Crystal record: Cs2CuAlBr6 (Fm-3m)

The starting structure is that of Cs2AgInBr6 (Fm-3m), with In replaced by Al and Ag replaced by Cu.

PBE: plane-wave DFT (our DFT code), gave the structure
HSE03: hybrid DFT (VASP), at the PBE geometry
PBE+D4+U: plane-wave DFT (VASP; U = 5.2 eV on Cu d), relaxed for itself

Computing times, on virtual CPUs of a shared Intel Xeon (Granite Rapids) server
Method | k-points | One run
PBE (our DFT code) | 6×6×6 | 45 s on 1 CPU
PBE+D4+U (VASP) | 6×6×6 | not given
r2SCAN (our DFT code) | 6×6×6 | 25 s on 1 CPU
HSE03 (VASP) | 3×3×3 | not given
One run is the wall time to compute the 10-atom cell from scratch, at fixed geometry with those k-points, plus any analysis of its bands, orbitals and charges, which differs between methods.

A machine-learned potential finds that this structure, once disturbed, distorts and gains at least 74 meV per atom. The formation energy's elemental references include the Br2 molecule.

Property | Method and value
Band gap (eV) | PBE gives 0.00, HSE03 gives 1.30, PBE+D4+U gives 1.00
Formation energy (eV/atom) | PBE gives −1.254
Volume per atom (Å³) | PBE gives 30.40, PBE+D4+U gives 29.21
Harmonic-mean electron mass (m_e) | PBE+D4+U gives 0.195
Highest TO phonon at Γ (cm⁻¹) | PBE gives 230

It has no band gap in PBE.

At 0 K, PBE finds it unstable, with imaginary vibration at the zone centre (down to 56i cm⁻¹).

The crystal is cubic (Fm-3m). Its primitive cell in fractional coordinates:
a, b, c = 7.548, 7.548, 7.548 Å; α, β, γ = 60°, 60°, 60°
Al 0 0 0
Cu 0.5 0.5 0.5
Br 0.7584 0.2416 0.2416
Br 0.2416 0.2416 0.7584
Br 0.2416 0.7584 0.7584
Br 0.2416 0.7584 0.2416
Br 0.7584 0.2416 0.7584
Br 0.7584 0.7584 0.2416
Cs 0.75 0.75 0.75
Cs 0.25 0.25 0.25

Al has 6 Br at 2.58 Å; Cu has 6 Br at 2.76 Å.